Trigonal Sn6B3O9Br2Cl from first principles

Sn6B3O9Br2Cl was modelled from Pb2BO3Br (P321) by replacing Pb by Sn, then replacing 33.3% of the Br by Cl in an ordered pattern.

The geometry is from HSE06 (VASP, 520 eV cutoff) under symmetry constraints. Values from r2SCAN (VASP) and the machine-learned potential SevenNet-0 follow a separate relaxation.

Computing times, on virtual CPUs of a shared Intel Xeon server
Method | k-points | One run
HSE06 (VASP) | 2×2×2 | 4.5 min on 16 CPUs
r2SCAN (VASP) | 3×3×3 | 6.4 min on 2 CPUs
LAK (VASP) | 3×3×3 | 4.7 min on 2 CPUs
MGGAC (VASP) | 3×3×3 | 10 min on 1 CPU
DD-r2SCANH (VASP) | 2×2×2 | 3.1 min on 16 CPUs
SevenNet-0 | n/a | under 1 s on 1 CPU
One run is the wall time to compute the 21-atom cell from scratch, at fixed geometry with those k-points, plus any analysis of its bands, orbitals and charges, which differs between methods. One run of DD-r2SCANH (VASP) leaves out the run for its permittivity. Semilocal runs correct the energies, forces and stresses of HSE06 (VASP) for a coarse k-mesh, and a single run's time leaves them out.

The formation energy's elemental references include the Br2 molecule. The HSE06 k-mesh is coarse, which can put its gap about 0.05 eV off.

The crystal is trigonal, R3 (No. 146, hexagonal axes), with a = 8.436 Å, c = 19.774 Å. Its sites are B 3a (0, 0, 0.9997), 3a (0, 0, 0.3346), 3a (0, 0, 0.6658); O 9b (0.0951, 0.1890, 0.6658), 9b (0.0966, 0.1888, 0.0002), 9b (0.0917, 0.1888, 0.3341); Cl 3a (0, 0, 0.1663); Br 3a (0, 0, 0.4994), 3a (0, 0, 0.8340); Sn 9b (0.3304, 0.0017, 0.0697), 9b (0.3288, 0.3305, 0.2637). Sn has 2 Br at 3.42, 1 Cl at 3.37 to 3.38 and 3 O at 2.22 to 2.24 Å.

Band gap (eV): HSE06 gives 3.47, r2SCAN gives 2.92
Formation energy (eV/atom): HSE06 gives −1.653, r2SCAN gives −1.746, SevenNet-0 gives −1.704
Volume per atom (Å³): HSE06 gives 19.34, r2SCAN gives 19.08, SevenNet-0 gives 19.80
Harmonic-mean electron mass (m_e): HSE06 gives 0.822, r2SCAN gives 0.876
Harmonic-mean hole mass (m_e): HSE06 gives 0.99, r2SCAN gives 1.02

In HSE06 the gap is indirect; the valence edge is mainly Sn s and Br p.

At 0 K, SevenNet-0 finds it unstable, with imaginary vibration at the zone centre (down to 29i cm⁻¹).